Relaxed structures: Na4AsF

In Na4AsF, every Na atom was replaced by Li, K or Ag. Each began in the structure of Na4AsF, and the atoms and the lattice relaxed within its symmetry.

Ag4AsF (R-3m), held on the lattice of Na4AsF, relaxed in PBEsol (VASP):
{"group": "R-3m", "cell": {"a": 5.0, "c": 16.858}, "sites": [["Ag", "6c", 0, 0, 0.1559], ["Ag", "6c", 0, 0, 0.3406], ["As", "3b", 0, 0, 0.5], ["F", "3a", 0, 0, 0]]}
